Mn3B2HfO8 (Pmc21)

The starting structure is that of Mg3B2TiO8 (Pmc21), with Mg replaced by Mn, and Ti replaced by Hf.

VASP relaxed the atoms and the lattice in PBE+U, with PBE PAW potentials (B, O, Mn_pv, Hf_pv), a 520 eV cutoff, Gaussian smearing of 0.05 eV, U = 3.9 eV on Mn d and 7×3×2 k-points along the computed cell's own vectors. r2SCAN was run once at that geometry, with no U, from the same starting spins. The spins are collinear and spin–orbit coupling is left out, so no moment has an orbital part. An atom's moment is the part within a sphere round it, so the atoms' moments needn't add up to the cell's. In a test, such moments on V to Ni lay typically 0.2 to 0.4 μB from measured ordered moments. In a test, a search of spin orders like the one below ended with antiparallel spins for three in four known antiferromagnets, and with parallel ones for seven in eight ferromagnets.

Computing times, on virtual CPUs of a shared Intel Xeon server
Method | k-points | Work | Runs | Total CPU time
PBE+U (VASP) | 7×3×2 | 1 cell of 28 atoms, relaxed | 6 | 3.4 h
r2SCAN (VASP) | 7×3×2 | 1 cell of 28 atoms, fixed geometry | 1 | 53 min
A total includes any relaxation, mostly from another method's geometry, and further runs for band edges, spin states, other properties or references, whose cells and meshes can differ.

The PBE+U formation energy is against the pure elements, each relaxed by the same method but with no U on Mn. It includes the fitted corrections of Wang et al. (2021) that the Materials Project uses: −0.687 eV for each O and −1.668 eV for each Mn. In a test on known compounds, such values lay typically 0.05 eV per atom from measured enthalpies, and over 0.18 in one case of ten. It doesn't show whether the crystal is stable against other compounds.

The crystal is orthorhombic, Pmc21 (No. 26), with a = 3.380 Å, b = 9.437 Å, c = 9.888 Å. These and the sites are of the conventional cell, and the computed one has 28 atoms.

Element | Site | Position | Spin moment in PBE+U (μB) | Spin moment in r2SCAN (μB)
B | 2b | 1/2, 0.6141, 0.1895 | 0.01 | 0.01
B | 2a | 0, 0.1284, 0.3156 | 0.01 | 0.01
O | 2b | 1/2, 0.4903, 0.2697 | 0.03 | 0.04
O | 2a | 0, 0.0029, 0.2455 | 0.01 | 0.02
O | 2b | 1/2, 0.5807, 0.0521 | 0.03 | 0.05
O | 2a | 0, 0.1419, 0.4547 | 0.04 | 0.06
O | 2a | 0, 0.6269, 0.4927 | 0.00 | 0.00
O | 2b | 1/2, 0.1422, 0.0173 | −0.03 | −0.04
O | 2a | 0, 0.2587, 0.2414 | 0.01 | 0.02
O | 2b | 1/2, 0.7496, 0.2361 | −0.02 | −0.02
Mn | 2a | 0, 0.4098, 0.4138 | 4.64 | 4.57
Mn | 2b | 1/2, 0.0658, 0.5927 | 4.64 | 4.58
Mn | 2a | 0, 0.1725, 0.8770 | −4.62 | −4.54
Hf | 2b | 1/2, 0.3365, 0.1020 | 0.02 | 0.02

Property | Method and value
Net spin moment of the 28-atom cell | PBE+U gives 10.00 μB, r2SCAN gives 10.00 μB
Formation energy | PBE+U gives −2.760 eV/atom
Volume | PBE+U gives 11.26 Å³ per atom

In PBE+U the state given has antiparallel spins that don't cancel, and a gap at the computed k-points. Its spins started with sizes of 5 μB on Mn. The crystal was first relaxed from a start with parallel spins, and two other patterns of signs were then tried at that geometry. The lower lay 12 meV per atom of Mn below the first state, so it was relaxed in its turn and is the one given. The first had parallel spins, with a net moment of 30.00 μB for this cell. An order that wasn't tried may lie lower. The relaxation kept the symmetry of the atoms and their starting spins. Any distortions of under 0.02 Å were then averaged out.